Crystal record: In6Te2SeS12 (I4/m)

In6Te2SeS12 was built from In2TeS4 (I4/m) by replacing 33.3% of the Te by Se in an ordered pattern.

Structure relaxed by HSE06 in the program VASP. Relaxed separately: r2SCAN (VASP) and the machine-learned potential PET-OMat-S.

Computing times, on virtual CPUs of a shared Intel Xeon server
Method | k-points | One run
HSE06 (VASP) | 2×2×2 | 5.7 min on 16 CPUs
r2SCAN (VASP) | 3×3×3 | 6.8 min on 2 CPUs
mBJ (VASP) | 3×3×3 | 7 min on 2 CPUs
LMBJ (VASP) | 3×3×3 | 7.1 min on 2 CPUs
B3LYP (VASP) | 2×2×2 | 3.5 min on 16 CPUs
PET-OMat-S | n/a | under 1 s on 1 CPU
One run is the wall time to compute the 21-atom cell from scratch, at fixed geometry with those k-points, plus any analysis of its bands, orbitals and charges, which differs between methods. Semilocal runs correct the energies, forces and stresses of HSE06 (VASP) for a coarse k-mesh, and a single run's time leaves them out.

Spin-orbit coupling is left out of the properties listed below, though the crystal holds Te. The formation energy's elemental references include the S8 molecule. The HSE06 k-mesh is coarse, which can put its gap about 0.05 eV off.

Property | HSE06 | r2SCAN | PET-OMat-S
Band gap (eV) | 2.43 | 1.81 | n/a
Formation energy (eV/atom) | −0.398 | −0.486 | −0.357
Volume per atom (Å³) | 26.54 | 26.02 | 27.66
Harmonic-mean electron mass (m_e) | n/a | 0.317 | n/a
Harmonic-mean hole mass (m_e) | n/a | 1.77 | n/a

In HSE06 the gap is indirect; the valence edge is mainly Te p. LMBJ in the program VASP disagrees on the harmonic-mean hole mass, giving 2.53 m_e.

At 0 K, PET-OMat-S finds it unstable against strain. Its HSE06 energy of mixing from In2TeS4 and In2SeS4 in the I4/m structure is +3 meV/atom.

data_In6Te2SeS12
_symmetry_space_group_name_H-M 'I4/m'
_symmetry_Int_Tables_number 87
_cell_length_a 7.389
_cell_length_b 7.389
_cell_length_c 20.417
_cell_angle_alpha 90
_cell_angle_beta 90
_cell_angle_gamma 90
loop_
_atom_site_label
_atom_site_fract_x
_atom_site_fract_y
_atom_site_fract_z
S1 0.1543 0.306 0
S2 0.3323 0.1789 0.1665
In1 0 0.5 0.083
In2 0 0.5 0.25
Se1 0 0 0
Te1 0 0 0.3333

In has 4 S at 2.49 Å; Te has 4 S at 2.68 Å; Se has 4 S at 2.53 Å.